Relaxed structures: InGaNAs

In InGaNAs, every Ga atom was replaced by B or Sc. Each began in the structure of InGaNAs, and the atoms and the lattice relaxed within its symmetry.

InGaNAs (P3m1), relaxed in PBE (Quantum ESPRESSO):
{"group": "P3m1", "cell": {"a": 3.697, "c": 6.639}, "sites": [["As", "1c", "2/3", "1/3", 0.3432], ["Ga", "1c", "2/3", "1/3", 0.9588], ["In", "1a", 0, 0, 0.5597], ["N", "1a", 0, 0, 0.8884]]}

InScNAs (P3m1), held on the lattice of InGaNAs, relaxed in PBE (Quantum ESPRESSO):
{"group": "P3m1", "cell": {"a": 3.698, "c": 6.638}, "sites": [["As", "1c", "2/3", "1/3", 0.351], ["In", "1a", 0, 0, 0.5599], ["N", "1a", 0, 0, 0.8906], ["Sc", "1c", "2/3", "1/3", 0.9486]]}
